Relaxed structures from a DFT study of C on O's site in SiO2 (P3221)

They can include metastable forms and reference structures, such as a clean host or a free molecule. Learned potentials proposed many of the starting structures, and made any amorphous part.

A periodic cell (CO47Si24, charge -2), relaxed in r2SCAN:
72
Lattice="-4.9196 -8.521 0 -9.8392 0 0 0 0 -10.8317" pbc="T T T"
Si -3.667 -6.255 -10.776
Si -6.149 -1.994 -10.819
O -7.059 -6.111 -10.265
O -12.017 -6.055 -10.173
O -9.639 -1.617 -10.172
O -4.733 -1.764 -10.095
O -9.544 -6.766 -9.659
O -7.214 -2.511 -9.722
O -2.265 -2.496 -9.729
O -4.646 -6.706 -9.593
Si -11.006 -6.557 -9.016
Si -6.156 -6.59 -8.959
Si -3.699 -2.347 -8.991
Si -8.643 -2.204 -9.047
O -6.642 -8.145 -8.636
O -9.276 -3.573 -8.502
O -11.524 -7.951 -8.386
O -4.22 -3.746 -8.393
O -10.938 -5.459 -7.839
O -3.576 -1.268 -7.792
O -8.482 -1.145 -7.835
C -6.32 -5.59 -7.534
Si -2.548 -0.107 -7.325
Si -12.467 -8.508 -7.189
Si -9.977 -4.309 -7.241
Si -5.144 -4.349 -7.149
O -8.246 -7.379 -6.677
O -13.363 -7.332 -6.568
O -10.914 -3.26 -6.461
O -5.937 -3.051 -6.526
Si -7.577 -5.911 -6.322
O -8.835 -4.856 -6.276
O -1.554 -0.712 -6.193
O -4.031 -4.794 -6.004
O -6.637 -0.602 -6.013
Si -13.374 -6.206 -5.381
Si -10.954 -2.043 -5.41
Si -6.059 -1.959 -5.369
O -11.906 -6.044 -4.77
O -6.946 -5.83 -4.822
O -9.498 -1.787 -4.769
O -4.604 -1.708 -4.739
O -4.565 -6.729 -4.228
O -7.045 -2.464 -4.179
O -2.138 -2.427 -4.222
O -9.401 -6.865 -4.005
Si -6.063 -6.458 -3.66
Si -10.853 -6.567 -3.597
Si -8.527 -2.272 -3.567
Si -3.609 -2.234 -3.598
O -6.626 -7.839 -3.022
O -4.123 -3.624 -2.956
O -11.64 -7.873 -2.944
O -9.062 -3.643 -2.931
O -11.014 -5.383 -2.417
O -5.985 -5.394 -2.43
O -8.526 -1.153 -2.399
O -3.57 -1.144 -2.42
Si -7.58 -8.455 -1.875
Si -12.523 -8.491 -1.786
Si -10.032 -4.284 -1.801
Si -5.059 -4.25 -1.793
O -8.549 -7.392 -1.166
O -5.998 -3.096 -1.161
O -13.483 -7.393 -1.091
O -10.917 -3.095 -1.139
O -1.713 -0.581 -0.723
O -9.087 -4.884 -0.623
O -4.132 -4.856 -0.615
O -6.658 -0.605 -0.62
Si -8.543 -6.274 -0.009
Si -1.23 -1.942 -0.02

A periodic cell (CO47Si24, atomic moments summing to 1 μB), relaxed in r2SCAN:
72
Lattice="-4.9196 -8.521 0 -9.8392 0 0 0 0 -10.8317" pbc="T T T"
Si -10.975 -1.972 -10.82
Si -6.076 -1.99 -10.83
O -7.081 -6.168 -10.307
O -12.032 -6.013 -10.182
O -4.604 -1.787 -10.205
O -9.523 -1.73 -10.16
O -4.634 -6.88 -9.729
O -9.566 -6.786 -9.708
O -2.146 -2.494 -9.67
O -7.062 -2.466 -9.642
Si -6.12 -6.691 -9.114
Si -11.008 -6.521 -9.039
Si -3.612 -2.288 -9.03
Si -8.52 -2.229 -8.995
O -6.629 -8.095 -8.488
O -11.527 -7.894 -8.373
O -4.1 -3.677 -8.371
O -9.033 -3.625 -8.376
O -10.905 -5.398 -7.882
C -6.074 -5.455 -7.819
O -3.6 -1.201 -7.831
O -8.455 -1.129 -7.807
Si -12.471 -8.462 -7.191
Si -9.976 -4.258 -7.227
Si -2.63 -0.055 -7.247
Si -5.038 -4.168 -7.138
O -8.437 -7.367 -6.65
O -13.412 -7.282 -6.609
O -10.922 -3.123 -6.583
O -5.917 -2.936 -6.582
O -9.04 -4.883 -6.068
O -1.705 -0.632 -6.054
O -6.632 -0.495 -5.976
O -4.108 -4.771 -5.946
Si -8.511 -6.277 -5.454
Si -3.607 -6.206 -5.395
Si -1.166 -2.011 -5.414
Si -6.059 -1.879 -5.373
O -7.05 -6.054 -4.81
O -11.968 -6.026 -4.783
O -9.55 -1.758 -4.77
O -4.613 -1.656 -4.696
O -9.51 -6.783 -4.288
O -7.07 -2.468 -4.258
O -2.171 -2.535 -4.261
O -4.595 -6.747 -4.233
Si -10.959 -6.53 -3.626
Si -6.072 -6.536 -3.617
Si -3.614 -2.28 -3.587
Si -8.53 -2.247 -3.614
O -11.473 -7.917 -2.981
O -6.6 -7.922 -2.981
O -4.178 -3.663 -2.979
O -9.032 -3.637 -2.973
O -10.899 -5.4 -2.469
O -6.048 -5.412 -2.454
O -8.463 -1.127 -2.451
O -3.493 -1.225 -2.376
Si -12.43 -8.51 -1.822
Si -5.115 -4.267 -1.805
Si -9.978 -4.249 -1.813
Si -2.605 -0.016 -1.803
O -8.538 -7.415 -1.236
O -13.356 -7.335 -1.228
O -10.889 -3.086 -1.164
O -6.042 -3.107 -1.17
O -9.058 -4.891 -0.649
O -4.2 -4.886 -0.621
O -6.6 -0.603 -0.634
O -1.655 -0.578 -0.619
Si -8.573 -6.309 -0.058
Si -3.638 -6.273 -0.018

A periodic cell (CO47Si24, charge +2), relaxed in r2SCAN:
72
Lattice="-4.9196 -8.521 0 -9.8392 0 0 0 0 -10.8317" pbc="T T T"
Si -8.349 -6.351 -10.695
O -11.83 -6.09 -10.307
O -9.216 -1.993 -10.266
O -4.454 -1.529 -10.345
O -6.954 -5.938 -9.911
O -1.95 -2.317 -9.67
O -4.421 -6.698 -9.61
O -9.402 -6.703 -9.526
O -6.681 -2.648 -9.338
Si -3.424 -1.972 -9.163
Si -10.91 -6.471 -9.033
Si -8.382 -2.338 -8.953
Si -5.848 -6.581 -8.91
O -4.184 -3.303 -8.584
O -11.445 -7.829 -8.332
O -8.867 -3.698 -8.269
O -6.334 -7.933 -8.225
Si -5.682 -3.378 -8.033
O -3.49 -0.912 -7.959
O -10.976 -5.269 -7.948
O -8.312 -1.152 -7.899
C -5.493 -5.226 -7.574
Si -12.422 -8.452 -7.223
Si -7.464 -8.404 -7.152
Si -10.04 -4.182 -7.217
O -13.554 -7.414 -6.725
O -10.941 -2.945 -6.715
O -6.094 -2.676 -6.696
O -8.302 -7.129 -6.641
O -4.822 -5.206 -6.492
O -9.262 -4.793 -5.954
O -1.811 -0.57 -5.904
O -6.692 -0.365 -5.896
Si -3.913 -6.408 -5.51
Si -8.718 -6.195 -5.38
Si -1.238 -1.993 -5.399
Si -6.138 -1.775 -5.327
O -12.369 -6.016 -4.789
O -9.631 -1.79 -4.725
O -4.676 -1.646 -4.681
O -9.872 -6.905 -4.515
O -7.418 -5.862 -4.497
O -4.981 -6.76 -4.411
O -2.264 -2.623 -4.32
O -7.141 -2.471 -4.286
Si -11.234 -6.589 -3.715
Si -8.604 -2.337 -3.603
Si -3.666 -2.301 -3.587
Si -6.314 -6.509 -3.531
O -11.696 -7.976 -3.01
O -6.776 -7.944 -3.004
O -9.061 -3.756 -3.003
O -4.293 -3.692 -3.048
O -10.949 -5.513 -2.545
O -8.541 -1.273 -2.383
O -6.009 -5.525 -2.29
O -3.475 -1.317 -2.309
Si -9.919 -4.481 -1.843
Si -5.053 -4.336 -1.782
Si -7.634 -0.091 -1.79
Si -2.479 -0.175 -1.73
O -13.438 -7.44 -1.137
O -10.81 -3.408 -1.027
O -5.953 -3.204 -1.027
O -1.274 -0.801 -0.853
O -8.17 -7.657 -0.779
O -8.881 -5.147 -0.787
O -4.009 -4.881 -0.674
O -6.718 -0.718 -0.571
Si -10.726 -2.136 -0.062
Si -13.325 -6.266 -0.041
Si -5.904 -1.971 -0.025

A periodic cell (CO47Si24, charge +4), relaxed in r2SCAN:
72
Lattice="-4.9196 -8.521 0 -9.8392 0 0 0 0 -10.8317" pbc="T T T"
Si -13.292 -6.389 -10.765
O -9.496 -1.724 -10.354
O -11.742 -6.215 -10.272
O -4.505 -1.635 -10.254
O -9.34 -6.741 -9.625
O -2.041 -2.412 -9.641
O -6.96 -2.309 -9.647
O -4.246 -6.875 -9.378
O -6.914 -5.362 -9.417
Si -8.487 -2.173 -9.209
Si -3.496 -2.048 -9.071
Si -10.814 -6.437 -8.959
C -6.244 -4.932 -8.613
O -4.063 -3.41 -8.354
O -8.935 -3.375 -8.279
Si -4.617 -7.862 -8.208
O -8.503 -0.733 -8.183
O -11.233 -7.776 -8.145
O -6.149 -7.984 -7.954
O -10.835 -5.182 -7.99
O -3.451 -0.889 -7.953
Si -5.065 -4.003 -7.307
Si -12.219 -8.498 -7.158
Si -9.972 -4.056 -7.21
Si -7.479 -8.436 -7.047
O -13.53 -7.466 -6.77
O -8.301 -7.119 -6.65
O -6.157 -3.092 -6.623
O -10.978 -2.944 -6.634
O -4.462 -5.12 -6.374
O -9.095 -4.718 -6.038
O -6.683 -0.704 -5.93
O -1.929 -0.615 -5.755
Si -3.823 -6.286 -5.474
Si -8.588 -6.112 -5.395
Si -6.128 -2.118 -5.297
Si -1.232 -2.004 -5.311
O -12.159 -6.095 -5.005
O -4.619 -2.053 -4.78
O -9.569 -1.711 -4.788
O -7.215 -5.858 -4.593
O -9.708 -6.755 -4.419
O -4.795 -6.816 -4.354
O -2.141 -2.712 -4.177
O -7.14 -2.601 -4.179
Si -11.165 -6.55 -3.768
Si -3.618 -2.483 -3.559
Si -8.624 -2.303 -3.611
Si -6.195 -6.547 -3.55
O -6.733 -7.981 -3.065
O -11.726 -7.915 -3.127
O -9.227 -3.701 -3.091
O -4.113 -3.861 -2.883
O -11.147 -5.433 -2.587
O -3.609 -1.31 -2.449
O -8.54 -1.248 -2.396
O -5.96 -5.599 -2.264
Si -10.232 -4.251 -1.984
Si -7.574 -0.074 -1.872
Si -2.681 -0.126 -1.9
Si -5.021 -4.429 -1.669
O -8.612 -7.494 -1.305
O -11.068 -3.103 -1.241
O -13.39 -7.514 -1.063
O -5.927 -3.254 -1.024
O -9.307 -4.942 -0.781
O -6.469 -0.639 -0.826
O -1.732 -0.581 -0.679
O -4.113 -5.022 -0.441
Si -9.112 -6.421 -0.322
Si -5.942 -1.957 -0.077
Si -1.171 -1.971 -0.097

A periodic cell (CO47Si24, charge -1, atomic moments summing to 0.5 μB), relaxed in r2SCAN:
72
Lattice="-4.9196 -8.521 0 -9.8392 0 0 0 0 -10.8317" pbc="T T T"
Si -3.653 -6.288 -10.819
Si -1.147 -1.987 -10.807
O -7.048 -6.147 -10.29
O -12.028 -6.024 -10.183
O -4.597 -1.785 -10.196
O -9.528 -1.727 -10.17
O -4.645 -6.888 -9.714
O -9.555 -6.778 -9.712
O -7.071 -2.452 -9.663
O -2.151 -2.521 -9.664
Si -6.114 -6.601 -9.004
Si -10.998 -6.518 -9.044
Si -3.619 -2.316 -9.008
Si -8.522 -2.223 -9.005
O -6.614 -8.097 -8.504
O -11.513 -7.894 -8.378
O -4.13 -3.699 -8.392
O -9.055 -3.611 -8.392
O -10.9 -5.395 -7.89
O -3.574 -1.209 -7.832
O -8.449 -1.123 -7.82
C -6.3 -5.487 -7.669
Si -2.614 -0.041 -7.264
Si -12.459 -8.463 -7.196
Si -9.975 -4.252 -7.233
Si -5.144 -4.261 -7.209
O -8.486 -7.429 -6.609
O -13.4 -7.297 -6.603
O -10.922 -3.111 -6.597
O -5.888 -2.911 -6.635
O -9.074 -4.869 -6.05
O -1.688 -0.619 -6.057
O -4.137 -4.782 -5.995
O -6.622 -0.502 -5.986
Si -8.49 -6.265 -5.488
Si -3.628 -6.19 -5.417
Si -1.167 -2.004 -5.425
Si -6.046 -1.903 -5.415
O -11.993 -6.002 -4.78
O -9.551 -1.76 -4.769
O -7.081 -6.047 -4.748
O -4.622 -1.666 -4.696
O -9.517 -6.755 -4.313
O -7.068 -2.48 -4.291
O -2.17 -2.53 -4.268
O -4.603 -6.749 -4.244
Si -10.957 -6.508 -3.65
Si -6.069 -6.539 -3.605
Si -3.615 -2.278 -3.597
Si -8.515 -2.244 -3.627
O -11.459 -7.895 -2.986
O -6.574 -7.932 -2.96
O -4.158 -3.663 -2.97
O -9.018 -3.621 -2.96
O -10.89 -5.386 -2.478
O -8.433 -1.117 -2.47
O -6.023 -5.42 -2.437
O -3.497 -1.208 -2.397
Si -12.411 -8.495 -1.829
Si -9.962 -4.252 -1.809
Si -5.09 -4.274 -1.793
Si -2.601 -0.016 -1.796
O -8.516 -7.408 -1.218
O -13.346 -7.34 -1.214
O -10.887 -3.103 -1.152
O -6.021 -3.112 -1.167
O -9.036 -4.892 -0.652
O -6.572 -0.601 -0.652
O -4.173 -4.889 -0.617
O -1.667 -0.605 -0.62
Si -8.527 -6.297 -0.034
Si -6.061 -1.988 -0.001

A periodic cell (CO47Si24, charge +1, atomic moments summing to 0.6 μB), relaxed in r2SCAN:
72
Lattice="-4.9196 -8.521 0 -9.8392 0 0 0 0 -10.8317" pbc="T T T"
Si -8.334 -6.341 -10.689
O -4.454 -1.525 -10.353
O -11.862 -6.129 -10.291
O -9.205 -1.98 -10.258
O -6.953 -5.917 -9.922
O -1.95 -2.304 -9.677
O -4.47 -6.774 -9.625
O -9.413 -6.689 -9.54
O -6.677 -2.66 -9.353
Si -3.433 -1.98 -9.163
Si -10.917 -6.472 -9.026
Si -8.35 -2.328 -8.951
Si -5.86 -6.523 -8.848
O -4.166 -3.315 -8.61
O -6.374 -7.928 -8.256
O -11.42 -7.82 -8.288
O -8.878 -3.674 -8.271
O -10.972 -5.25 -7.963
Si -5.642 -3.47 -8.003
O -3.494 -0.926 -7.957
O -8.288 -1.142 -7.896
C -5.626 -5.242 -7.534
Si -12.426 -8.434 -7.193
Si -7.473 -8.401 -7.17
Si -10.035 -4.174 -7.222
O -13.56 -7.408 -6.714
O -10.946 -2.949 -6.703
O -6.022 -2.59 -6.75
O -8.36 -7.17 -6.636
O -4.811 -5.175 -6.415
O -9.25 -4.792 -5.967
O -1.809 -0.562 -5.917
O -6.707 -0.351 -5.855
Si -3.959 -6.328 -5.551
Si -8.716 -6.201 -5.391
Si -1.24 -1.98 -5.404
Si -6.123 -1.773 -5.351
O -12.388 -5.988 -4.798
O -9.628 -1.792 -4.734
O -4.682 -1.642 -4.653
O -9.883 -6.868 -4.508
O -7.402 -5.898 -4.52
O -4.933 -6.813 -4.38
O -2.257 -2.596 -4.306
O -7.138 -2.502 -4.332
Si -11.264 -6.563 -3.734
Si -6.284 -6.528 -3.555
Si -8.588 -2.345 -3.63
Si -3.663 -2.297 -3.571
O -11.684 -7.956 -3.005
O -6.776 -7.947 -3.001
O -9.062 -3.756 -3.018
O -4.265 -3.694 -3.023
O -10.966 -5.49 -2.553
O -8.508 -1.285 -2.41
O -6.011 -5.519 -2.32
O -3.475 -1.311 -2.296
Si -9.918 -4.478 -1.851
Si -5.048 -4.353 -1.776
Si -7.618 -0.097 -1.799
Si -2.474 -0.17 -1.723
O -13.439 -7.465 -1.143
O -10.789 -3.401 -1.02
O -5.941 -3.213 -1.028
O -1.261 -0.804 -0.865
O -8.162 -7.655 -0.771
O -8.879 -5.157 -0.809
O -4.022 -4.922 -0.669
O -6.713 -0.738 -0.581
Si -10.713 -2.127 -0.051
Si -13.365 -6.313 -0.015
Si -5.909 -1.991 -0.005

A periodic cell (CO47Si24, charge +3, atomic moments summing to 0.7 μB), relaxed in r2SCAN:
72
Lattice="-4.9196 -8.521 0 -9.8392 0 0 0 0 -10.8317" pbc="T T T"
O -9.512 -1.825 -10.374
O -11.781 -6.109 -10.315
O -4.536 -1.751 -10.281
O -9.378 -6.749 -9.661
O -4.259 -7.003 -9.61
O -2.079 -2.442 -9.639
O -7.013 -2.184 -9.558
Si -3.557 -2.163 -9.073
Si -8.546 -2.048 -9.126
Si -10.853 -6.378 -9.015
O -6.766 -5.522 -8.879
O -4.071 -3.54 -8.372
O -11.307 -7.679 -8.175
Si -4.831 -7.532 -8.234
O -8.625 -0.59 -8.198
O -6.221 -8.265 -8.068
C -5.841 -5.59 -8.134
O -10.792 -5.115 -8.064
O -8.953 -3.222 -8.139
O -3.581 -1.002 -7.948
Si -12.357 -8.408 -7.249
Si -4.993 -4.092 -7.209
Si -9.965 -4.043 -7.181
Si -2.626 -0.018 -7.117
O -13.593 -7.263 -6.82
O -8.311 -7.176 -6.738
O -6.108 -3.111 -6.642
O -11.045 -3.043 -6.538
O -6.814 -0.695 -6.062
O -9.088 -4.781 -6.049
O -4.161 -4.804 -6.038
O -2.03 -0.661 -5.776
Si -8.512 -6.171 -5.469
Si -3.69 -6.196 -5.415
Si -6.197 -2.067 -5.393
Si -1.321 -2.025 -5.286
O -11.994 -6.216 -5.01
O -7.08 -5.936 -4.754
O -4.728 -1.884 -4.773
O -9.675 -1.676 -4.75
O -9.535 -6.81 -4.386
O -4.662 -6.77 -4.303
O -7.22 -2.581 -4.287
O -2.257 -2.685 -4.147
Si -11.008 -6.64 -3.768
Si -6.124 -6.549 -3.599
Si -3.738 -2.373 -3.571
Si -8.662 -2.272 -3.639
O -11.541 -8.027 -3.153
O -6.642 -7.986 -3.089
O -9.254 -3.667 -3.093
O -4.279 -3.722 -2.878
O -11.04 -5.518 -2.585
O -3.647 -1.194 -2.468
O -8.503 -1.221 -2.427
O -6.033 -5.558 -2.326
Si -10.211 -4.272 -1.974
Si -7.499 -0.075 -1.914
Si -2.615 -0.102 -1.92
Si -5.139 -4.375 -1.677
O -13.287 -7.4 -1.259
O -8.444 -7.408 -1.288
O -11.117 -3.181 -1.227
O -6.097 -3.279 -0.968
O -9.236 -4.9 -0.777
O -6.48 -0.639 -0.791
O -1.698 -0.642 -0.717
O -4.162 -4.991 -0.523
Si -9.001 -6.368 -0.306
Si -13.295 -6.35 -0.051
Si -1.189 -2.033 -0.087
Si -6.027 -1.976 -0.015

A periodic cell (CO47Si24, charge +4), relaxed in r2SCAN:
72
Lattice="-4.9196 -8.521 0 -9.8392 0 0 0 0 -10.8317" pbc="T T T"
Si -6.15 -2.082 -10.735
O -7.038 -6.285 -10.335
O -4.624 -7.183 -10.099
O -12.159 -6.029 -10.147
O -4.679 -1.946 -10.101
O -9.526 -1.551 -10.104
Si -6.165 -7.58 -9.964
O -2.126 -2.458 -9.791
O -9.566 -6.353 -9.559
O -7.154 -2.484 -9.534
Si -11.066 -6.435 -9.062
Si -3.554 -2.379 -9.054
Si -8.578 -2.11 -8.898
O -6.568 -8.171 -8.547
O -3.752 -3.906 -8.495
O -11.36 -7.82 -8.318
O -9.282 -3.449 -8.298
O -11.415 -5.203 -7.858
O -3.521 -1.34 -7.825
C -5.455 -5.379 -7.716
O -8.41 -0.953 -7.741
O -6.518 -5.015 -7.589
Si -3.358 -5.041 -7.454
Si -2.624 -0.103 -7.3
Si -12.371 -8.321 -7.171
Si -10.182 -4.131 -7.167
O -8.481 -7.415 -6.781
O -13.178 -6.829 -6.772
O -11.131 -3.082 -6.448
O -9.336 -5.044 -6.185
O -1.687 -0.528 -6.057
O -3.707 -4.641 -5.921
O -6.684 -0.165 -5.797
Si -8.63 -6.359 -5.568
Si -1.24 -1.893 -5.335
Si -3.593 -6.093 -5.179
O -7.221 -6.022 -4.877
O -9.578 -1.701 -4.778
Si -6.154 -0.925 -4.483
O -9.576 -6.922 -4.361
O -4.797 -6.738 -4.397
O -12.069 -6.105 -4.399
O -4.618 -1.323 -4.425
O -2.209 -2.348 -4.136
O -7.08 -2.176 -4.126
Si -6.246 -6.469 -3.681
Si -8.617 -2.211 -3.596
Si -10.867 -6.602 -3.484
Si -3.623 -2.156 -3.42
O -11.35 -8.263 -3.138
O -9.058 -3.673 -3.094
O -4.255 -3.56 -2.967
O -6.74 -7.82 -2.912
O -6.124 -5.339 -2.552
O -8.607 -1.141 -2.356
O -10.709 -5.557 -2.277
O -3.412 -1.25 -2.072
Si -9.884 -4.209 -1.818
Si -5.2 -4.233 -1.834
Si -7.498 -0.132 -1.797
Si -7.632 -8.39 -1.708
O -13.053 -7.214 -1.505
O -10.776 -2.955 -1.243
O -8.702 -7.357 -1.084
O -6.147 -3.152 -1.109
O -4.261 -4.936 -0.708
O -8.896 -4.703 -0.635
O -6.615 -0.659 -0.575
O -1.617 -0.285 -0.384
Si -13.462 -6.313 -0.226
Si -8.573 -6.136 0.001
Si -10.898 -1.936 -0.007

A periodic cell (CO47Si24, charge +4), relaxed in HSE06:
72
Lattice="-4.9196 -8.521 0 -9.8392 0 0 0 0 -10.8317" pbc="T T T"
Si -13.296 -6.394 -10.764
O -11.76 -6.197 -10.263
O -9.507 -1.73 -10.347
O -4.528 -1.633 -10.241
O -2.061 -2.412 -9.653
O -6.977 -2.303 -9.654
O -9.349 -6.747 -9.634
O -4.253 -6.882 -9.381
O -6.919 -5.362 -9.37
Si -8.495 -2.164 -9.207
Si -3.505 -2.04 -9.074
Si -10.818 -6.423 -8.972
C -6.255 -4.925 -8.595
O -8.929 -3.352 -8.26
O -4.057 -3.39 -8.335
Si -4.611 -7.859 -8.205
O -8.493 -0.715 -8.191
O -11.23 -7.753 -8.144
O -10.813 -5.172 -8.006
O -3.445 -0.87 -7.974
O -6.139 -7.995 -7.948
Si -5.048 -3.99 -7.29
Si -12.21 -8.493 -7.173
Si -9.96 -4.059 -7.208
Si -7.468 -8.448 -7.049
O -13.521 -7.467 -6.781
O -8.281 -7.13 -6.648
O -6.149 -3.102 -6.606
O -10.978 -2.969 -6.624
O -4.441 -5.119 -6.385
O -9.075 -4.73 -6.053
O -6.686 -0.714 -5.954
O -1.946 -0.642 -5.759
Si -3.823 -6.289 -5.482
Si -8.587 -6.124 -5.403
Si -6.139 -2.116 -5.294
Si -1.247 -2.025 -5.311
O -12.168 -6.103 -5.003
O -4.639 -2.041 -4.763
O -9.595 -1.72 -4.778
O -7.231 -5.857 -4.585
O -9.72 -6.752 -4.439
O -4.812 -6.811 -4.379
O -2.166 -2.727 -4.187
O -7.159 -2.592 -4.187
Si -11.165 -6.541 -3.772
Si -6.198 -6.537 -3.557
Si -3.629 -2.476 -3.555
Si -8.635 -2.291 -3.608
O -6.719 -7.973 -3.064
O -11.715 -7.901 -3.118
O -9.215 -3.689 -3.071
O -4.116 -3.847 -2.867
O -11.141 -5.419 -2.604
O -3.596 -1.3 -2.455
O -8.536 -1.229 -2.404
O -5.958 -5.592 -2.276
Si -10.223 -4.256 -1.981
Si -7.563 -0.07 -1.873
Si -2.657 -0.131 -1.906
Si -5.023 -4.429 -1.665
O -8.584 -7.506 -1.29
O -11.06 -3.123 -1.224
O -13.379 -7.523 -1.054
O -5.931 -3.265 -1.01
O -9.298 -4.965 -0.795
O -6.46 -0.652 -0.841
O -1.714 -0.592 -0.689
O -4.129 -5.038 -0.44
Si -9.095 -6.431 -0.324
Si -5.955 -1.964 -0.076
Si -1.175 -1.982 -0.095

A periodic cell (CO47Si24, charge +3, net moment 1 μB), relaxed in HSE06:
72
Lattice="-4.9196 -8.521 0 -9.8392 0 0 0 0 -10.8317" pbc="T T T"
O -9.523 -1.819 -10.364
O -11.802 -6.098 -10.294
O -4.557 -1.747 -10.27
O -9.389 -6.755 -9.663
O -2.098 -2.442 -9.658
O -4.278 -7.003 -9.606
O -7.03 -2.187 -9.564
Si -3.566 -2.16 -9.079
Si -8.555 -2.041 -9.124
Si -10.856 -6.37 -9.019
O -6.777 -5.512 -8.843
O -4.072 -3.533 -8.371
O -11.306 -7.663 -8.168
Si -4.819 -7.543 -8.229
O -8.614 -0.576 -8.202
O -6.209 -8.264 -8.062
C -5.854 -5.578 -8.134
O -10.774 -5.107 -8.076
O -8.957 -3.205 -8.132
O -3.568 -0.995 -7.964
Si -12.349 -8.404 -7.253
Si -4.987 -4.09 -7.207
Si -9.955 -4.047 -7.18
Si -2.613 -0.031 -7.119
O -13.59 -7.263 -6.835
O -8.297 -7.193 -6.734
O -6.093 -3.105 -6.639
O -11.038 -3.067 -6.523
O -9.071 -4.793 -6.067
O -6.814 -0.692 -6.067
O -4.15 -4.793 -6.038
O -2.035 -0.686 -5.782
Si -8.515 -6.183 -5.478
Si -3.701 -6.19 -5.427
Si -6.2 -2.063 -5.394
Si -1.332 -2.046 -5.282
O -12.011 -6.225 -5.011
O -7.098 -5.934 -4.751
O -4.744 -1.869 -4.758
O -9.697 -1.692 -4.736
O -9.555 -6.805 -4.408
O -4.681 -6.765 -4.329
O -7.235 -2.578 -4.306
O -2.281 -2.698 -4.154
Si -11.017 -6.629 -3.773
Si -6.129 -6.536 -3.609
Si -3.748 -2.361 -3.567
Si -8.664 -2.267 -3.639
O -11.534 -8.009 -3.139
O -6.634 -7.971 -3.09
O -9.225 -3.663 -3.071
O -4.285 -3.697 -2.857
O -11.034 -5.501 -2.604
O -3.634 -1.175 -2.479
O -8.495 -1.208 -2.442
O -6.028 -5.547 -2.341
Si -10.195 -4.277 -1.974
Si -7.491 -0.075 -1.913
Si -2.592 -0.103 -1.926
Si -5.138 -4.376 -1.672
O -8.41 -7.42 -1.257
O -13.279 -7.416 -1.239
O -11.097 -3.197 -1.216
O -6.098 -3.297 -0.95
O -9.228 -4.922 -0.784
O -6.477 -0.66 -0.802
O -1.676 -0.654 -0.734
O -4.17 -5.008 -0.525
Si -8.985 -6.376 -0.297
Si -1.189 -2.041 -0.09
Si -13.299 -6.358 -0.043
Si -6.039 -1.988 -0.013

A periodic cell (CO47Si24, charge +2), relaxed in HSE06:
72
Lattice="-4.9196 -8.521 0 -9.8392 0 0 0 0 -10.8317" pbc="T T T"
Si -8.353 -6.363 -10.701
O -11.848 -6.096 -10.298
O -9.221 -1.997 -10.253
O -4.455 -1.52 -10.349
O -6.968 -5.949 -9.907
O -1.96 -2.318 -9.677
O -4.443 -6.701 -9.616
O -9.416 -6.701 -9.543
O -6.682 -2.643 -9.337
Si -3.429 -1.967 -9.17
Si -10.915 -6.459 -9.035
Si -5.861 -6.578 -8.909
Si -8.384 -2.33 -8.941
O -4.192 -3.288 -8.585
O -11.432 -7.806 -8.311
O -6.334 -7.92 -8.209
O -8.858 -3.681 -8.246
O -10.968 -5.249 -7.965
Si -5.688 -3.363 -8.043
O -3.484 -0.904 -7.974
O -8.297 -1.131 -7.911
C -5.477 -5.209 -7.582
Si -12.409 -8.442 -7.217
Si -7.463 -8.412 -7.151
Si -10.031 -4.184 -7.213
O -13.545 -7.414 -6.72
O -10.941 -2.963 -6.698
O -6.102 -2.679 -6.7
O -8.31 -7.153 -6.628
O -4.809 -5.195 -6.508
O -9.253 -4.811 -5.964
O -1.808 -0.586 -5.913
O -6.686 -0.368 -5.894
Si -3.915 -6.405 -5.515
Si -8.727 -6.212 -5.381
Si -1.244 -2.003 -5.397
Si -6.148 -1.778 -5.33
O -12.385 -6.013 -4.775
O -9.647 -1.795 -4.713
O -4.692 -1.656 -4.679
O -9.892 -6.9 -4.521
O -7.439 -5.877 -4.487
O -4.996 -6.754 -4.433
O -2.28 -2.623 -4.329
O -7.156 -2.472 -4.3
Si -11.241 -6.578 -3.71
Si -8.609 -2.33 -3.604
Si -3.671 -2.292 -3.588
Si -6.315 -6.502 -3.535
O -11.686 -7.959 -2.992
O -6.754 -7.935 -2.993
O -9.054 -3.744 -2.993
O -4.285 -3.678 -3.034
O -10.944 -5.497 -2.553
O -8.532 -1.262 -2.395
O -6.003 -5.508 -2.311
O -3.47 -1.298 -2.326
Si -9.909 -4.48 -1.844
Si -5.043 -4.337 -1.78
Si -7.623 -0.094 -1.787
Si -2.465 -0.176 -1.733
O -13.433 -7.46 -1.123
O -10.791 -3.424 -1.006
O -5.942 -3.22 -1.01
O -1.268 -0.822 -0.864
O -8.153 -7.672 -0.769
O -8.872 -5.17 -0.809
O -4.004 -4.902 -0.686
O -6.716 -0.739 -0.575
Si -10.727 -2.145 -0.055
Si -13.336 -6.281 -0.037
Si -5.895 -1.981 -0.023
